HfMn2P (I41/amd)

The starting structure is that of TiCu2P (I41/amd), with Cu replaced by Mn, and Ti replaced by Hf.

Method
VASP relaxed the atoms and the lattice in PBE, with PBE PAW potentials (P, Mn_pv, Hf_pv), a 520 eV cutoff, Gaussian smearing of 0.1 eV and 7×7×7 k-points along the computed cell's own vectors. The spins are collinear and spin–orbit coupling is left out, so no moment has an orbital part. An atom's moment is the part within a sphere round it, so the atoms' moments needn't add up to the cell's.

Computing times, on virtual CPUs of a shared Intel Xeon server
Method | k-points | Work | Runs | Total CPU time
PBE (VASP) | 7×7×7 | 1 cell of 16 atoms, relaxed | 4 | 3.9 h
A total includes any relaxation, mostly from another method's geometry, and further runs for band edges, spin states, other properties or references, whose cells and meshes can differ.

The PBE formation energy is against the pure elements, each relaxed by the same method, and has no fitted corrections. In a test on known compounds, such values lay typically 0.05 eV per atom from measured enthalpies, and over 0.18 in one case of ten. It doesn't show whether the crystal is stable against other compounds.

Structure
The crystal is tetragonal, I41/amd (No. 141, origin choice 1), with a = 3.641 Å, c = 32.018 Å. These and the sites are of the conventional cell, and the computed one has 16 atoms.

Element | Site | Position | Spin moment in PBE (μB)
P | 8e | 0, 0, 0.1952 | 0.00
Mn | 8e | 0, 0, 0.1006 | 0.00
Mn | 8e | 0, 0, 0.3984 | 0.00
Hf | 8e | 0, 0, 0.2822 | 0.00

Results
Property | Method and value
Net spin moment of the 16-atom cell | PBE gives 0.00 μB
Formation energy | PBE gives −0.766 eV/atom
Volume | PBE gives 13.26 Å³ per atom

In PBE the state given has no atom with a moment of 0.1 μB or more, and no gap or one of under 0.1 eV. Its spins started with sizes of 4 μB on Mn. The crystal was first relaxed from a start with parallel spins, and two other patterns of signs were then tried at that geometry. Both ended with much the same moments as the first. An order that wasn't tried may lie lower. The relaxation kept the symmetry of the atoms and their starting spins. Any distortions of under 0.02 Å were then averaged out.